Relaxed structures: Ba2AgB2O6

In Ba2AgB2O6, every B atom was replaced by Al, Ga or In. Each began in the structure of Ba2AgB2O6, and the atoms and the lattice relaxed within its symmetry.

Ba2AgB2O6 (C2/m), relaxed in PBEsol (VASP):
{"group": "C2/m", "cell": {"a": 10.536, "b": 5.145, "c": 6.292, "beta": 115.43}, "sites": [["Ag", "2a", 0, 0, 0], ["B", "4i", 0.018, 0.5, 0.7626], ["Ba", "4i", 0.1964, 0, 0.7017], ["O", "4i", 0.1598, 0.5, 0.8396], ["O", "8j", 0.0619, 0.2714, 0.2829]]}

Ba2AgB2O6 (C2/m), relaxed in WC (SIESTA):
{"group": "C2/m", "cell": {"a": 10.45, "b": 5.156, "c": 6.327, "beta": 115.21}, "sites": [["Ag", "2a", 0, 0, 0], ["B", "4i", 0.0208, 0.5, 0.7618], ["Ba", "4i", 0.1969, 0, 0.7011], ["O", "4i", 0.1645, 0.5, 0.8399], ["O", "8j", 0.0603, 0.2704, 0.2854]]}

Ba2AgAl2O6 (C2/m), relaxed in PBEsol (VASP):
{"group": "C2/m", "cell": {"a": 11.777, "b": 5.697, "c": 5.977, "beta": 112.84}, "sites": [["Ag", "2a", 0, 0, 0], ["Al", "4i", 0.0469, 0.5, 0.7305], ["Ba", "4i", 0.2266, 0, 0.7275], ["O", "4i", 0.1086, 0.5, 0.4913], ["O", "8j", 0.1071, 0.2582, 0.9201]]}

Ba2AgGa2O6 (C2/m), unstable to distortion according to a learned potential, relaxed in PBEsol (VASP):
{"group": "C2/m", "cell": {"a": 11.886, "b": 5.773, "c": 6.056, "beta": 112.03}, "sites": [["Ag", "2a", 0, 0, 0], ["Ba", "4i", 0.2269, 0, 0.7312], ["Ga", "4i", 0.0454, 0.5, 0.7375], ["O", "4i", 0.1133, 0.5, 0.4908], ["O", "8j", 0.1107, 0.2527, 0.932]]}

Ba2AgIn2O6 (C2/m), unstable to distortion according to a learned potential, relaxed in PBEsol (VASP):
{"group": "C2/m", "cell": {"a": 12.175, "b": 5.985, "c": 6.168, "beta": 105.1}, "sites": [["Ag", "2a", 0, 0, 0], ["Ba", "4i", 0.2319, 0, 0.7549], ["In", "4i", 0.0349, 0.5, 0.7534], ["O", "4i", 0.1192, 0.5, 0.4877], ["O", "8j", 0.1159, 0.2516, 0.9658]]}

Ba2AgIn2O6 (C2/m), unstable to distortion according to a learned potential, relaxed in WC (SIESTA):
{"group": "C2/m", "cell": {"a": 12.244, "b": 5.992, "c": 6.169, "beta": 105.28}, "sites": [["Ag", "2a", 0, 0, 0], ["Ba", "4i", 0.2289, 0, 0.7502], ["In", "4i", 0.0324, 0.5, 0.7565], ["O", "4i", 0.1205, 0.5, 0.4927], ["O", "8j", 0.1172, 0.2528, 0.9722]]}
